Cs2Rb2TeSe (Aem2)

This crystal was derived from CsRbTe (P4/nmm) by replacing 50% of the Te by Se in an ordered pattern, then rearranging the Se and Te atoms into a pattern of space group C2.

How was it computed?
r2SCAN: meta-GGA DFT (VASP), gave the structure
HSE06: hybrid DFT (VASP), at the r2SCAN geometry

Computing times, on virtual CPUs of a shared AMD EPYC server
Method | k-points | One run
r2SCAN (VASP) | 2×2×2 | not given
r2SCAN (GPAW) | 2×2×2 | 27 min on 8 CPUs
HSE06 (VASP) | 1×1×1 | not given
r2SCAN50 (VASP) | 1×1×1 | not given
One run is the wall time to compute the 24-atom cell from scratch, at fixed geometry with those k-points, plus any analysis of its bands, orbitals and charges, which differs between methods.

Spin-orbit coupling is left out of the properties listed below, though the crystal holds Te.

What does the calculation predict?
Property | Method and value
Band gap (eV) | r2SCAN gives 2.20, HSE06 gives 2.64
Formation energy (eV/atom) | r2SCAN gives −1.243
Volume per atom (Å³) | r2SCAN gives 51.23
Harmonic-mean electron mass (m_e) | r2SCAN gives 0.333

In r2SCAN the gap is nearly direct in this ordered cell; the valence edge is mainly Se p and Te p; the conduction edge is mainly Cs s, Te s and Rb s. r2SCAN50 typically makes a semiconductor's gap 2.2 eV too wide. The hybrid r2SCAN50 in the program VASP disagrees on the band gap, giving 4.78 eV.

What is known of its stability?
At 0 K, the machine-learned potential MACE-MPA-0+D3(BJ) finds no imaginary vibration at the zone centre.

Where are the atoms?
data_Cs2Rb2TeSe
_symmetry_space_group_name_H-M 'Aem2'
_symmetry_Int_Tables_number 39
_cell_length_a 12.024
_cell_length_b 12.04
_cell_length_c 16.986
_cell_angle_alpha 90
_cell_angle_beta 90
_cell_angle_gamma 90
loop_
_atom_site_label
_atom_site_fract_x
_atom_site_fract_y
_atom_site_fract_z
Rb1 0.0063 0.25 0.5045
Rb2 0.4915 0.25 0.4952
Rb3 0.2396 0.0072 0.5
Se1 0.2427 0.25 0.382
Te1 0.2453 0.25 0.8822
Se2 0 0 0.1184
Te2 0.5 0 0.1176
Cs1 0.0057 0.25 0.2447
Cs2 0.4915 0.25 0.2553
Cs3 0.2407 0.0071 0.2501